Computed properties of Mg3Zr2TiN6 (C2/m)

Mg3Zr2TiN6 was derived from MgTiN2 (R-3m) by replacing 66.7% of the Ti by Zr in an ordered pattern.

Method
We optimised the atoms and lattice with plane-wave HSE06 in our DFT code, keeping the symmetry. For comparison we relaxed it with r2SCAN (our DFT code) and the machine-learned potential PET-OMAD-S.

Computing times, on virtual CPUs of a shared AMD EPYC server
Method | k-points | One run
HSE06 (our DFT code) | 6×6×6 | 56 s on 4 CPUs
r2SCAN (our DFT code) | 6×6×6 | 67 s on 1 CPU
r2SCAN-L (VASP) | 6×6×6 | not given
PET-OMAD-S | n/a | under 1 s on 1 CPU
One run is the wall time to compute the 12-atom cell from scratch, at fixed geometry with those k-points, plus any analysis of its bands, orbitals and charges, which differs between methods.

Structure
The crystal is monoclinic (C2/m). Its primitive cell in POSCAR format:
Mg3Zr2TiN6
1.0
-0.0021 5.4402 -0.0025
4.7082 2.7183 -0.005
-1.5653 -0.9037 -5.0683
N Mg Zr Ti
6 3 2 1
Direct
0.6667 0.4113 0.2678
0.9886 0.7668 0.2652
0.3447 0.0887 0.2652
0.9886 0.2446 0.7348
0.3447 0.5666 0.7348
0.6667 0.922 0.7322
0.9913 0.0044 0
0.342 0.329 0
0.6667 0.6667 0
0.0006 0.4997 0.5
0.3328 0.8336 0.5
0.6667 0.1667 0.5

Stability
At 0 K, HSE06 finds no imaginary vibration at the zone centre. Its HSE06 energy of mixing from MgTiN2 and MgZrN2 in the R-3m structure is +24 meV/atom.

Properties
Property | Method and value
Band gap (eV) | HSE06 gives 1.78, r2SCAN gives 1.12
Formation energy (eV/atom) | HSE06 gives −1.445, r2SCAN gives −1.568, PET-OMAD-S gives −1.501
Volume per atom (Å³) | HSE06 gives 10.82, r2SCAN gives 10.92, PET-OMAD-S gives 10.79
Bulk modulus (GPa) | PET-OMAD-S gives 192
Harmonic-mean hole mass (m_e) | r2SCAN gives 0.48
Shear modulus (GPa) | PET-OMAD-S gives 133

In HSE06 the gap is indirect.